Computed properties of Sc8P2As2Bi3Sb (C2/m)

This crystal was built from Sc4PAsBi2 (P2/m) by rearranging the As and Bi atoms into a pattern of space group C2/m, then replacing 25% of the Bi by Sb in an ordered pattern.

How was it computed?
r2SCAN: meta-GGA DFT (VASP), gave the structure
PBEsol: plane-wave DFT (VASP), relaxed for itself
PET-OMat-S: machine-learned potential, relaxed for itself

Computing times, on virtual CPUs of a shared Intel Xeon server
Method | k-points | One run
r2SCAN (VASP) | 5×5×5 | 4.6 min on 12 CPUs
PBEsol (VASP) | 5×5×5 | 3.4 min on 6 CPUs
HSE06 (VASP) | 3×3×3 | 39 min on 16 CPUs
PET-OMat-S | n/a | under 1 s on 1 CPU
One run is the wall time to compute the 16-atom cell from scratch, at fixed geometry with those k-points, plus any analysis of its bands, orbitals and charges, which differs between methods.

The formation energy's elemental references include orthorhombic P.

Where are the atoms?
{"space_group": "C2/m (No. 12)", "abc_angstrom": [13.963, 7.993, 8.119], "angles": [90, 125.35, 90], "sites": [["P", "4f", 0.25, 0.25, 0.5], ["Sc", "8j", 0.0122, 0.2517, 0.2641], ["Sc", "4i", 0.25, 0, 0.7283], ["Sc", "4i", 0.2519, 0, 0.2772], ["As", "2c", 0, 0, 0.5], ["Sb", "2d", 0, 0.5, 0.5], ["Bi", "4e", 0.25, 0.25, 0], ["As", "2b", 0, 0.5, 0], ["Bi", "2a", 0, 0, 0]]}

What is known of its stability?
At 0 K, PET-OMat-S finds no imaginary vibration at the zone centre. Its r2SCAN energy of mixing from Sc4PAsBi2 and Sc4PAsSb2 in the Imma structure is −6 meV/atom.

What does the calculation predict?
Method | Formation energy (eV/atom) | Volume per atom (Å³) | Bulk modulus (GPa)
r2SCAN | −1.221 | 23.10 | n/a
PBEsol | −1.076 | 22.25 | n/a
PET-OMat-S | −1.018 | 23.19 | 72

It has no band gap in r2SCAN.